Relaxed structures: CdS

Superlattices of CdS and ZnS were built with (110) interfaces. Each has n planes of Cd and then n of Zn, and n was varied. Each stands free: its atoms and lattice relaxed, so the two kinds of layer share one in-plane lattice. The two pure crystals are given unstrained, in the same structure.

ZnCdS2 (P4/mmm), 1 + 1 superlattice, unstable to distortion according to a learned potential, relaxed in PBE (VASP):
{"group": "P4/mmm", "cell": {"a": 3.769, "c": 5.327}, "sites": [["Cd", "1a", 0, 0, 0], ["S", "1b", 0, 0, 0.5], ["S", "1c", 0.5, 0.5, 0], ["Zn", "1d", 0.5, 0.5, 0.5]]}

ZnCdS2 (Pmmn), 2 + 2 superlattice, unstable to distortion according to a learned potential, relaxed in r2SCAN (VASP):
{"group": "Pmmn", "origin": 2, "cell": {"a": 3.686, "b": 5.316, "c": 7.474}, "sites": [["Cd", "2a", 0.25, 0.25, 0.1266], ["S", "2b", 0.25, 0.75, 0.1445], ["S", "2b", 0.25, 0.75, 0.608], ["Zn", "2a", 0.25, 0.25, 0.6147]]}

ZnCdS2 (Pmmn), 2 + 2 superlattice, unstable to distortion according to a learned potential, relaxed in PBE (VASP):
{"group": "Pmmn", "origin": 2, "cell": {"a": 3.718, "b": 5.351, "c": 7.534}, "sites": [["Cd", "2a", 0.25, 0.25, 0.1266], ["S", "2b", 0.25, 0.75, 0.1448], ["S", "2b", 0.25, 0.75, 0.6077], ["Zn", "2a", 0.25, 0.25, 0.6152]]}

ZnCdS2 (Pmmm), 3 + 3 superlattice, unstable to distortion according to a learned potential, relaxed in r2SCAN (VASP):
{"group": "Pmmm", "cell": {"a": 3.687, "b": 5.312, "c": 11.225}, "sites": [["Cd", "1f", 0.5, 0.5, 0], ["Cd", "2q", 0, 0, 0.1765], ["S", "1b", 0.5, 0, 0], ["S", "1g", 0, 0.5, 0.5], ["S", "2r", 0, 0.5, 0.1843], ["S", "2s", 0.5, 0, 0.3496], ["Zn", "1c", 0, 0, 0.5], ["Zn", "2t", 0.5, 0.5, 0.3437]]}

ZnCdS2 (Pmmm), 3 + 3 superlattice, unstable to distortion according to a learned potential, relaxed in PBE (VASP):
{"group": "Pmmm", "cell": {"a": 3.717, "b": 5.353, "c": 11.307}, "sites": [["Cd", "1f", 0.5, 0.5, 0], ["Cd", "2q", 0, 0, 0.1764], ["S", "1b", 0.5, 0, 0], ["S", "1g", 0, 0.5, 0.5], ["S", "2r", 0, 0.5, 0.1845], ["S", "2s", 0.5, 0, 0.3497], ["Zn", "1c", 0, 0, 0.5], ["Zn", "2t", 0.5, 0.5, 0.3438]]}

ZnCdS2 (Pmmn), 4 + 4 superlattice, unstable to distortion according to a learned potential, relaxed in r2SCAN (VASP):
{"group": "Pmmn", "origin": 2, "cell": {"a": 3.685, "b": 5.31, "c": 14.974}, "sites": [["Cd", "2a", 0.25, 0.25, 0.1977], ["Cd", "2a", 0.25, 0.25, 0.9306], ["S", "2b", 0.25, 0.75, 0.2056], ["S", "2b", 0.25, 0.75, 0.4401], ["S", "2b", 0.25, 0.75, 0.6705], ["S", "2b", 0.25, 0.75, 0.9354], ["Zn", "2a", 0.25, 0.25, 0.4412], ["Zn", "2a", 0.25, 0.25, 0.6744]]}

ZnCdS2 (Pmmn), 4 + 4 superlattice, unstable to distortion according to a learned potential, relaxed in PBE (VASP):
{"group": "Pmmn", "origin": 2, "cell": {"a": 3.716, "b": 5.35, "c": 15.081}, "sites": [["Cd", "2a", 0.25, 0.25, 0.1977], ["Cd", "2a", 0.25, 0.25, 0.9307], ["S", "2b", 0.25, 0.75, 0.2057], ["S", "2b", 0.25, 0.75, 0.4401], ["S", "2b", 0.25, 0.75, 0.6704], ["S", "2b", 0.25, 0.75, 0.9353], ["Zn", "2a", 0.25, 0.25, 0.4415], ["Zn", "2a", 0.25, 0.25, 0.6748]]}
